Relaxed structures: In6PAs4Sb

One point defect at a time was put into In6PAs4Sb: As vacancy (site 2 of 4); In vacancy (site 2 of 6); In vacancy (site 5 of 6). The perfect cell has 36 atoms. Its lattice was held, and the atoms relaxed.

In6PAs4Sb (P3m1), relaxed in r2SCAN+D3(BJ)-ATM:
{"group": "P3m1", "cell": {"a": 4.329, "c": 21.28}, "sites": [["As", "1a", 0, 0, 0.0063], ["As", "1a", 0, 0, 0.4916], ["As", "1c", "2/3", "1/3", 0.3271], ["As", "1c", "2/3", "1/3", 0.8418], ["In", "1a", 0, 0, 0.3674], ["In", "1a", 0, 0, 0.8827], ["In", "1b", "1/3", "2/3", 0.0471], ["In", "1b", "1/3", "2/3", 0.5321], ["In", "1c", "2/3", "1/3", 0.203], ["In", "1c", "2/3", "1/3", 0.7189], ["P", "1b", "1/3", "2/3", 0.1672], ["Sb", "1b", "1/3", "2/3", 0.6648]]}

A neutral As vacancy (site 2 of 4) in In6PAs4Sb (P3m1), 36-atom cell, relaxed in r2SCAN:
{"group": "P31m", "cell": {"a": 7.53, "c": 21.338}, "sites": [["As", "1a", 0, 0, 0.158], ["As", "2b", "1/3", "2/3", 0.1578], ["As", "2b", "1/3", "2/3", 0.6695], ["As", "3c", 0, 0.3295, 0.5148], ["As", "3c", 0, 0.3365, 0.9908], ["In", "1a", 0, 0, 0.2825], ["In", "1a", 0, 0, 0.7831], ["In", "2b", "1/3", "2/3", 0.2818], ["In", "2b", "1/3", "2/3", 0.7923], ["In", "3c", 0, 0.2952, 0.6423], ["In", "3c", 0, 0.3336, 0.1156], ["In", "3c", 0, 0.6664, 0.4729], ["In", "3c", 0, 0.6717, 0.9485], ["P", "3c", 0, 0.6706, 0.8277], ["Sb", "3c", 0, 0.6655, 0.3376]]}

A neutral As vacancy (site 2 of 4) in In6PAs4Sb (P3m1), 36-atom cell, relaxed in PBEsol:
{"group": "P31m", "cell": {"a": 7.497, "c": 21.253}, "sites": [["As", "1a", 0, 0, 0.1579], ["As", "2b", "1/3", "2/3", 0.1575], ["As", "2b", "1/3", "2/3", 0.6682], ["As", "3c", 0, 0.3301, 0.5156], ["As", "3c", 0, 0.3365, 0.9904], ["In", "1a", 0, 0, 0.2824], ["In", "1a", 0, 0, 0.7849], ["In", "2b", "1/3", "2/3", 0.2814], ["In", "2b", "1/3", "2/3", 0.7913], ["In", "3c", 0, 0.2886, 0.6432], ["In", "3c", 0, 0.3335, 0.1152], ["In", "3c", 0, 0.6671, 0.4737], ["In", "3c", 0, 0.6716, 0.948], ["P", "3c", 0, 0.6698, 0.8271], ["Sb", "3c", 0, 0.6652, 0.3383]]}

A neutral As vacancy (site 2 of 4) in In6PAs4Sb (P3m1), 36-atom cell, relaxed in r2SCAN+D3(BJ)-ATM:
{"group": "P31m", "cell": {"a": 7.498, "c": 21.28}, "sites": [["As", "1a", 0, 0, 0.158], ["As", "2b", "1/3", "2/3", 0.1578], ["As", "2b", "1/3", "2/3", 0.6693], ["As", "3c", 0, 0.3293, 0.5153], ["As", "3c", 0, 0.3367, 0.9907], ["In", "1a", 0, 0, 0.2826], ["In", "1a", 0, 0, 0.7819], ["In", "2b", "1/3", "2/3", 0.2817], ["In", "2b", "1/3", "2/3", 0.7922], ["In", "3c", 0, 0.2929, 0.6427], ["In", "3c", 0, 0.3335, 0.1154], ["In", "3c", 0, 0.6663, 0.4732], ["In", "3c", 0, 0.672, 0.9482], ["P", "3c", 0, 0.6711, 0.8273], ["Sb", "3c", 0, 0.6653, 0.338]]}

A neutral In vacancy (site 2 of 6) in In6PAs4Sb (P3m1), 36-atom cell, spin-polarized, relaxed in r2SCAN:
{"group": "P31m", "cell": {"a": 7.53, "c": 21.338}, "sites": [["As", "1a", 0, 0, 0.1575], ["As", "1a", 0, 0, 0.6911], ["As", "2b", "1/3", "2/3", 0.1569], ["As", "2b", "1/3", "2/3", 0.6707], ["As", "3c", 0, 0.3313, 0.5113], ["As", "3c", 0, 0.3332, 0.991], ["In", "1a", 0, 0, 0.2809], ["In", "2b", "1/3", "2/3", 0.2801], ["In", "2b", "1/3", "2/3", 0.7952], ["In", "3c", 0, 0.3182, 0.6382], ["In", "3c", 0, 0.333, 0.1146], ["In", "3c", 0, 0.6658, 0.471], ["In", "3c", 0, 0.6684, 0.9476], ["P", "3c", 0, 0.6579, 0.8291], ["Sb", "3c", 0, 0.6658, 0.3364]]}

A neutral In vacancy (site 2 of 6) in In6PAs4Sb (P3m1), 36-atom cell, spin-polarized, relaxed in PBEsol (doubtful):
{"group": "P31m", "cell": {"a": 7.497, "c": 21.253}, "sites": [["As", "1a", 0, 0, 0.1565], ["As", "1a", 0, 0, 0.7001], ["As", "2b", "1/3", "2/3", 0.1561], ["As", "2b", "1/3", "2/3", 0.6721], ["As", "3c", 0, 0.3305, 0.5139], ["As", "3c", 0, 0.334, 0.9886], ["In", "1a", 0, 0, 0.2804], ["In", "2b", "1/3", "2/3", 0.2797], ["In", "2b", "1/3", "2/3", 0.7978], ["In", "3c", 0, 0.315, 0.6414], ["In", "3c", 0, 0.3333, 0.1127], ["In", "3c", 0, 0.6655, 0.4727], ["In", "3c", 0, 0.6693, 0.9436], ["P", "3c", 0, 0.673, 0.8246], ["Sb", "3c", 0, 0.6657, 0.3373]]}

A neutral In vacancy (site 2 of 6) in In6PAs4Sb (P3m1), 36-atom cell, spin-polarized, relaxed in r2SCAN+D3(BJ)-ATM:
{"group": "P31m", "cell": {"a": 7.498, "c": 21.28}, "sites": [["As", "1a", 0, 0, 0.1574], ["As", "1a", 0, 0, 0.6932], ["As", "2b", "1/3", "2/3", 0.1568], ["As", "2b", "1/3", "2/3", 0.6709], ["As", "3c", 0, 0.331, 0.5118], ["As", "3c", 0, 0.3336, 0.9907], ["In", "1a", 0, 0, 0.2807], ["In", "2b", "1/3", "2/3", 0.2799], ["In", "2b", "1/3", "2/3", 0.7954], ["In", "3c", 0, 0.3171, 0.6386], ["In", "3c", 0, 0.3331, 0.1143], ["In", "3c", 0, 0.6657, 0.4713], ["In", "3c", 0, 0.669, 0.9469], ["P", "3c", 0, 0.6621, 0.8283], ["Sb", "3c", 0, 0.6657, 0.3367]]}

A neutral In vacancy (site 5 of 6) in In6PAs4Sb (P3m1), 36-atom cell, spin-polarized, relaxed in r2SCAN:
{"group": "P31m", "cell": {"a": 7.53, "c": 21.338}, "sites": [["As", "1a", 0, 0, 0.1706], ["As", "1a", 0, 0, 0.6703], ["As", "2b", "1/3", "2/3", 0.1616], ["As", "2b", "1/3", "2/3", 0.6719], ["As", "3c", 0, 0.333, 0.9967], ["As", "3c", 0, 0.3375, 0.5047], ["In", "1a", 0, 0, 0.7959], ["In", "2b", "1/3", "2/3", 0.2867], ["In", "2b", "1/3", "2/3", 0.7968], ["In", "3c", 0, 0.3244, 0.1226], ["In", "3c", 0, 0.3351, 0.6295], ["In", "3c", 0, 0.6673, 0.9552], ["In", "3c", 0, 0.6715, 0.4615], ["P", "3c", 0, 0.6668, 0.8337], ["Sb", "3c", 0, 0.7479, 0.3287]]}

A neutral In vacancy (site 5 of 6) in In6PAs4Sb (P3m1), 36-atom cell, spin-polarized, relaxed in PBEsol:
{"group": "P31m", "cell": {"a": 7.497, "c": 21.253}, "sites": [["As", "1a", 0, 0, 0.1773], ["As", "1a", 0, 0, 0.6701], ["As", "2b", "1/3", "2/3", 0.1614], ["As", "2b", "1/3", "2/3", 0.6716], ["As", "3c", 0, 0.3323, 0.9979], ["As", "3c", 0, 0.338, 0.5034], ["In", "1a", 0, 0, 0.7963], ["In", "2b", "1/3", "2/3", 0.2865], ["In", "2b", "1/3", "2/3", 0.7971], ["In", "3c", 0, 0.3203, 0.1241], ["In", "3c", 0, 0.3351, 0.6288], ["In", "3c", 0, 0.6669, 0.9558], ["In", "3c", 0, 0.6721, 0.46], ["P", "3c", 0, 0.6666, 0.834], ["Sb", "3c", 0, 0.7528, 0.3266]]}

A neutral In vacancy (site 5 of 6) in In6PAs4Sb (P3m1), 36-atom cell, spin-polarized, relaxed in r2SCAN+D3(BJ)-ATM:
{"group": "P31m", "cell": {"a": 7.498, "c": 21.28}, "sites": [["As", "1a", 0, 0, 0.173], ["As", "1a", 0, 0, 0.6703], ["As", "2b", "1/3", "2/3", 0.162], ["As", "2b", "1/3", "2/3", 0.6717], ["As", "3c", 0, 0.3327, 0.9975], ["As", "3c", 0, 0.3368, 0.5041], ["In", "1a", 0, 0, 0.7959], ["In", "2b", "1/3", "2/3", 0.2872], ["In", "2b", "1/3", "2/3", 0.7968], ["In", "3c", 0, 0.3238, 0.1235], ["In", "3c", 0, 0.335, 0.6289], ["In", "3c", 0, 0.6671, 0.9555], ["In", "3c", 0, 0.6705, 0.4605], ["P", "3c", 0, 0.6668, 0.8339], ["Sb", "3c", 0, 0.7419, 0.3275]]}
